Relaxed structures: Hf2ZrTiO8

One point defect at a time was put into Hf2ZrTiO8: O vacancy (next to 1 Hf, 1 Ti and 1 Zr); Hf vacancy; Zr-on-Hf antisite. The perfect cell has 36 atoms. Its lattice was held, and the atoms relaxed.

Hf2ZrTiO8 (C2/m), relaxed in PBEsol (Quantum ESPRESSO):
{"group": "C2/m", "cell": {"a": 9.506, "b": 6.318, "c": 4.785, "beta": 90.02}, "sites": [["Hf", "4f", 0.25, 0.25, 0.5], ["O", "4i", 0.1477, 0.5, 0.6841], ["O", "4i", 0.1515, 0, 0.709], ["O", "8j", 0.096, 0.2358, 0.1897], ["Ti", "2a", 0, 0, 0], ["Zr", "2b", 0, 0.5, 0]]}

A neutral O vacancy (next to 1 Hf, 1 Ti and 1 Zr) in Hf2ZrTiO8 (C2/m), 36-atom cell, relaxed in PBEsol (Quantum ESPRESSO):
35
Lattice="-4.752 -3.1589 4.7838 4.7537 -3.1589 4.7854 0.0008 6.3177 4.7846" pbc="T T T"
Hf -2.365 -1.591 2.444
O -1.44 0.02 3.406
O 0.859 -1.495 3.917
O 0.973 1.559 3.882
Ti -0.022 0.09 4.682
Ti 4.746 -3.143 4.803
Zr -0.03 3.2 4.797
O 3.824 -1.679 5.706
O -0.926 1.508 5.673
O -0.915 4.836 5.72
O -3.313 -3.137 6.186
O 1.438 0.034 6.166
O 1.397 -3.199 6.296
O -3.301 -0.029 6.266
O 1.38 3.16 6.323
Hf 2.285 -1.551 7.133
Hf -2.357 -1.578 7.198
Hf -2.375 1.571 7.166
Hf 2.4 1.578 7.16
O 3.339 -0.022 8.05
O -1.411 -3.164 8.072
O -1.386 -0.013 8.134
O -1.392 3.129 8.072
O 3.284 3.171 8.195
O 0.908 -4.83 8.672
O 0.912 -1.533 8.666
O 0.933 1.447 8.667
O -3.845 1.668 8.652
Zr 0.082 3.103 9.51
Zr -0.013 -3.17 9.592
Ti 0.019 -0.006 9.575
O -0.895 -1.499 10.497
O -0.928 1.467 10.48
O 1.462 0.005 10.972
Hf -2.367 1.582 11.941

A neutral Hf vacancy in Hf2ZrTiO8 (C2/m), 36-atom cell, spin-polarized, relaxed in PBEsol (Quantum ESPRESSO):
35
Lattice="-4.752 -3.1589 4.7838 4.7537 -3.1589 4.7854 0.0008 6.3177 4.7846" pbc="T T T"
O 1.006 -0.337 1.408
Hf -2.249 -1.607 2.487
Hf 2.187 -1.555 2.544
O -1.374 0.071 3.339
O 0.957 1.386 3.909
O 0.875 -1.594 4.084
Zr 0.208 3.067 4.618
Ti -0.027 0.005 4.844
Zr -0.301 -3.045 5.232
O 3.71 -1.572 5.489
O -1.06 -1.283 5.702
O -0.885 1.571 5.703
O -0.869 4.798 5.693
O 1.413 0.045 6.221
O -3.571 0.288 6.17
O 1.415 3.129 6.296
O 1.408 -3.218 6.379
Hf 2.431 -1.577 7.091
Hf -2.283 1.505 7.182
Hf 2.356 1.584 7.247
O -1.133 -3.33 7.548
O 3.353 -0.027 8.083
O -1.393 3.126 8.209
O 3.284 3.152 8.168
O -1.415 0.232 8.52
O -3.876 1.699 8.545
O 0.895 -1.403 8.56
O 1.014 -4.85 8.746
O 0.95 1.524 8.776
Zr -0.078 -3.127 9.317
Ti 0.187 0.036 9.603
O -0.867 -1.597 10.507
O -1.058 1.346 10.486
O 1.517 0.047 11.023
Ti -0.027 0.035 14.231

A neutral Zr-on-Hf antisite in Hf2ZrTiO8 (C2/m), 36-atom cell, relaxed in PBEsol (Quantum ESPRESSO):
36
Lattice="-4.752 -3.1589 4.7838 4.7537 -3.1589 4.7854 0.0008 6.3177 4.7846" pbc="T T T"
Hf -2.377 -1.577 2.395
O -1.438 0.001 3.392
O 0.918 -1.489 3.876
O 0.908 1.49 3.885
Ti 0.001 0 4.785
Zr -0.006 3.159 4.79
O 3.841 -1.67 5.693
O -0.906 -1.49 5.684
O -0.917 1.489 5.694
O -0.917 4.828 5.692
O -3.316 -3.171 6.176
O 1.44 -0.001 6.178
O 1.403 -3.158 6.299
O -3.351 0.012 6.296
O 1.403 3.155 6.297
Zr -2.375 -1.579 7.176
Hf 2.378 -1.579 7.177
Hf -2.376 1.582 7.182
Hf 2.378 1.577 7.175
O -1.399 -3.171 8.057
O 3.352 -0.001 8.056
O -1.401 3.162 8.057
O -1.434 0.012 8.177
O 3.317 3.156 8.176
O 0.917 -4.829 8.666
O 0.914 -1.489 8.661
O 0.92 1.489 8.662
O -3.841 1.668 8.663
Zr 0.002 -3.159 9.569
Ti 0.006 0.001 9.573
Zr 0.009 3.159 9.564
Ti 4.75 3.157 9.566
O -0.914 -1.489 10.472
O -0.908 1.491 10.475
O 1.439 0.003 10.964
Hf -2.374 1.577 11.956
